Relaxed structures: PdTe2

In PdTe2, a fraction x of the Pd atoms was replaced by Hf. Every composition used one cell of 9 atoms with 3 of these sites, and the atoms and the lattice relaxed.

PdTe2 (P-3m1), relaxed in BEEF-vdW (VASP):
{"group": "P-3m1", "cell": {"a": 4.132, "c": 5.308}, "sites": [["Pd", "1a", 0, 0, 0], ["Te", "2d", "1/3", "2/3", 0.2603]]}

HfPd2Te6 (R-3), unstable to distortion according to a learned potential, relaxed in LDA (GPAW):
{"group": "R-3", "cell": {"a": 6.786, "c": 17.071}, "sites": [["Hf", "3a", 0, 0, 0], ["Pd", "6c", 0, 0, 0.3347], ["Te", "18f", 0.005, 0.6541, 0.9097]]}

HfPd2Te6 (R-3), unstable to distortion according to a learned potential, relaxed in BEEF-vdW (VASP):
{"group": "R-3", "cell": {"a": 6.962, "c": 18.812}, "sites": [["Hf", "3a", 0, 0, 0], ["Pd", "6c", 0, 0, 0.3344], ["Te", "18f", 0.0037, 0.6548, 0.9157]]}

Hf2PdTe6 (R-3), relaxed in LDA (GPAW):
{"group": "R-3", "cell": {"a": 6.547, "c": 19.563}, "sites": [["Hf", "6c", 0, 0, 0.1677], ["Pd", "3b", 0, 0, 0.5], ["Te", "18f", 0.0034, 0.6812, 0.5888]]}

Hf2PdTe6 (R-3), relaxed in BEEF-vdW (VASP):
{"group": "R-3", "cell": {"a": 6.805, "c": 21.294}, "sites": [["Hf", "6c", 0, 0, 0.1671], ["Pd", "3b", 0, 0, 0.5], ["Te", "18f", 0.0014, 0.6786, 0.582]]}

HfTe2 (P-3m1), relaxed in PBEsol (VASP):
{"group": "P-3m1", "cell": {"a": 3.878, "c": 6.614}, "sites": [["Hf", "1a", 0, 0, 0], ["Te", "2d", "1/3", "2/3", 0.7308]]}
